Relaxed structures: TaNbRuCu

In TaNbRuCu, every Ta atom was replaced by Mo, Hf or W. Each began in the structure of TaNbRuCu, and the atoms and the lattice relaxed within its symmetry.

TaNbRuCu (P2/m), relaxed in PBEsol (our DFT code):
{"group": "P2/m", "cell": {"a": 4.602, "b": 2.955, "c": 4.604, "beta": 106.17}, "sites": [["Cu", "1g", 0.5, 0, 0.5], ["Nb", "1f", 0, 0.5, 0.5], ["Ru", "1a", 0, 0, 0], ["Ta", "1e", 0.5, 0.5, 0]]}

TaNbRuCu (P2/m), relaxed in LDA (VASP):
{"group": "P2/m", "cell": {"a": 4.577, "b": 2.938, "c": 4.592, "beta": 106.21}, "sites": [["Cu", "1g", 0.5, 0, 0.5], ["Nb", "1f", 0, 0.5, 0.5], ["Ru", "1a", 0, 0, 0], ["Ta", "1e", 0.5, 0.5, 0]]}

TaNbRuCu (P2/m), relaxed in BEEF-vdW (VASP):
{"group": "P2/m", "cell": {"a": 4.66, "b": 3.003, "c": 4.666, "beta": 105.84}, "sites": [["Cu", "1g", 0.5, 0, 0.5], ["Nb", "1f", 0, 0.5, 0.5], ["Ru", "1a", 0, 0, 0], ["Ta", "1e", 0.5, 0.5, 0]]}

TaNbRuCu (P2/m), relaxed in r2SCAN+rVV10 (our DFT code):
{"group": "P2/m", "cell": {"a": 4.596, "b": 2.988, "c": 4.599, "beta": 105.84}, "sites": [["Cu", "1g", 0.5, 0, 0.5], ["Nb", "1f", 0, 0.5, 0.5], ["Ru", "1a", 0, 0, 0], ["Ta", "1e", 0.5, 0.5, 0]]}

TaNbRuCu (P2/m), relaxed in HSE06 (our DFT code):
{"group": "P2/m", "cell": {"a": 4.576, "b": 3.025, "c": 4.578, "beta": 105.25}, "sites": [["Cu", "1g", 0.5, 0, 0.5], ["Nb", "1f", 0, 0.5, 0.5], ["Ru", "1a", 0, 0, 0], ["Ta", "1e", 0.5, 0.5, 0]]}

MoNbRuCu (P2/m), relaxed in PBEsol (our DFT code):
{"group": "P2/m", "cell": {"a": 4.644, "b": 2.796, "c": 4.696, "beta": 109.32}, "sites": [["Cu", "1g", 0.5, 0, 0.5], ["Mo", "1f", 0, 0.5, 0.5], ["Nb", "1e", 0.5, 0.5, 0], ["Ru", "1a", 0, 0, 0]]}

MoNbRuCu (P2/m), relaxed in BEEF-vdW (VASP):
{"group": "P2/m", "cell": {"a": 4.714, "b": 2.837, "c": 4.767, "beta": 109.31}, "sites": [["Cu", "1g", 0.5, 0, 0.5], ["Mo", "1f", 0, 0.5, 0.5], ["Nb", "1e", 0.5, 0.5, 0], ["Ru", "1a", 0, 0, 0]]}

MoNbRuCu (P2/m), relaxed in r2SCAN+rVV10 (our DFT code):
{"group": "P2/m", "cell": {"a": 4.649, "b": 2.813, "c": 4.705, "beta": 109.21}, "sites": [["Cu", "1g", 0.5, 0, 0.5], ["Mo", "1f", 0, 0.5, 0.5], ["Nb", "1e", 0.5, 0.5, 0], ["Ru", "1a", 0, 0, 0]]}

MoNbRuCu (P2/m), relaxed in HSE06 (our DFT code):
{"group": "P2/m", "cell": {"a": 4.633, "b": 2.836, "c": 4.678, "beta": 108.99}, "sites": [["Cu", "1g", 0.5, 0, 0.5], ["Mo", "1f", 0, 0.5, 0.5], ["Nb", "1e", 0.5, 0.5, 0], ["Ru", "1a", 0, 0, 0]]}

HfNbRuCu (Pmmm), relaxed in PBEsol (our DFT code):
{"group": "Pmmm", "cell": {"a": 3.121, "b": 4.461, "c": 4.54}, "sites": [["Cu", "1g", 0, 0.5, 0.5], ["Hf", "1d", 0.5, 0, 0.5], ["Nb", "1f", 0.5, 0.5, 0], ["Ru", "1a", 0, 0, 0]]}

HfNbRuCu (Pmmm), relaxed in BEEF-vdW (VASP):
{"group": "Pmmm", "cell": {"a": 3.168, "b": 4.525, "c": 4.598}, "sites": [["Cu", "1g", 0, 0.5, 0.5], ["Hf", "1d", 0.5, 0, 0.5], ["Nb", "1f", 0.5, 0.5, 0], ["Ru", "1a", 0, 0, 0]]}

HfNbRuCu (Pmmm), relaxed in r2SCAN+rVV10 (our DFT code):
{"group": "Pmmm", "cell": {"a": 3.14, "b": 4.461, "c": 4.561}, "sites": [["Cu", "1g", 0, 0.5, 0.5], ["Hf", "1d", 0.5, 0, 0.5], ["Nb", "1f", 0.5, 0.5, 0], ["Ru", "1a", 0, 0, 0]]}

HfNbRuCu (Pmmm), relaxed in HSE06 (our DFT code):
{"group": "Pmmm", "cell": {"a": 3.145, "b": 4.473, "c": 4.587}, "sites": [["Cu", "1g", 0, 0.5, 0.5], ["Hf", "1d", 0.5, 0, 0.5], ["Nb", "1f", 0.5, 0.5, 0], ["Ru", "1a", 0, 0, 0]]}

WNbRuCu (P2/m), relaxed in PBEsol (our DFT code):
{"group": "P2/m", "cell": {"a": 4.66, "b": 2.801, "c": 4.693, "beta": 109.09}, "sites": [["Cu", "1g", 0.5, 0, 0.5], ["Nb", "1e", 0.5, 0.5, 0], ["Ru", "1a", 0, 0, 0], ["W", "1f", 0, 0.5, 0.5]]}

WNbRuCu (P2/m), relaxed in LDA (VASP):
{"group": "P2/m", "cell": {"a": 4.648, "b": 2.785, "c": 4.666, "beta": 109.13}, "sites": [["Cu", "1g", 0.5, 0, 0.5], ["Nb", "1e", 0.5, 0.5, 0], ["Ru", "1a", 0, 0, 0], ["W", "1f", 0, 0.5, 0.5]]}

WNbRuCu (P2/m), relaxed in BEEF-vdW (VASP):
{"group": "P2/m", "cell": {"a": 4.73, "b": 2.839, "c": 4.761, "beta": 109.1}, "sites": [["Cu", "1g", 0.5, 0, 0.5], ["Nb", "1e", 0.5, 0.5, 0], ["Ru", "1a", 0, 0, 0], ["W", "1f", 0, 0.5, 0.5]]}

WNbRuCu (P2/m), relaxed in r2SCAN+rVV10 (our DFT code):
{"group": "P2/m", "cell": {"a": 4.663, "b": 2.82, "c": 4.694, "beta": 108.97}, "sites": [["Cu", "1g", 0.5, 0, 0.5], ["Nb", "1e", 0.5, 0.5, 0], ["Ru", "1a", 0, 0, 0], ["W", "1f", 0, 0.5, 0.5]]}

WNbRuCu (P2/m), relaxed in HSE06 (our DFT code):
{"group": "P2/m", "cell": {"a": 4.662, "b": 2.825, "c": 4.691, "beta": 108.75}, "sites": [["Cu", "1g", 0.5, 0, 0.5], ["Nb", "1e", 0.5, 0.5, 0], ["Ru", "1a", 0, 0, 0], ["W", "1f", 0, 0.5, 0.5]]}

MoNbRuCu (P2/m), held on the lattice of TaNbRuCu, relaxed in r2SCAN (our DFT code):
{"group": "P2/m", "cell": {"a": 4.607, "b": 2.998, "c": 4.611, "beta": 105.8}, "sites": [["Cu", "1g", 0.5, 0, 0.5], ["Mo", "1e", 0.5, 0.5, 0], ["Nb", "1f", 0, 0.5, 0.5], ["Ru", "1a", 0, 0, 0]]}

MoNbRuCu (P2/m), held on the lattice of TaNbRuCu, relaxed in PBEsol (our DFT code):
{"group": "P2/m", "cell": {"a": 4.602, "b": 2.955, "c": 4.604, "beta": 106.17}, "sites": [["Cu", "1g", 0.5, 0, 0.5], ["Mo", "1e", 0.5, 0.5, 0], ["Nb", "1f", 0, 0.5, 0.5], ["Ru", "1a", 0, 0, 0]]}

MoNbRuCu (P2/m), held on the lattice of TaNbRuCu, relaxed in BEEF-vdW (VASP):
{"group": "P2/m", "cell": {"a": 4.66, "b": 3.002, "c": 4.666, "beta": 105.84}, "sites": [["Cu", "1g", 0.5, 0, 0.5], ["Mo", "1e", 0.5, 0.5, 0], ["Nb", "1f", 0, 0.5, 0.5], ["Ru", "1a", 0, 0, 0]]}

MoNbRuCu (P2/m), held on the lattice of TaNbRuCu, relaxed in r2SCAN+rVV10 (our DFT code):
{"group": "P2/m", "cell": {"a": 4.596, "b": 2.988, "c": 4.6, "beta": 105.85}, "sites": [["Cu", "1g", 0.5, 0, 0.5], ["Mo", "1e", 0.5, 0.5, 0], ["Nb", "1f", 0, 0.5, 0.5], ["Ru", "1a", 0, 0, 0]]}

MoNbRuCu (P2/m), held on the lattice of TaNbRuCu, relaxed in HSE06 (our DFT code):
{"group": "P2/m", "cell": {"a": 4.577, "b": 3.025, "c": 4.579, "beta": 105.26}, "sites": [["Cu", "1g", 0.5, 0, 0.5], ["Mo", "1e", 0.5, 0.5, 0], ["Nb", "1f", 0, 0.5, 0.5], ["Ru", "1a", 0, 0, 0]]}
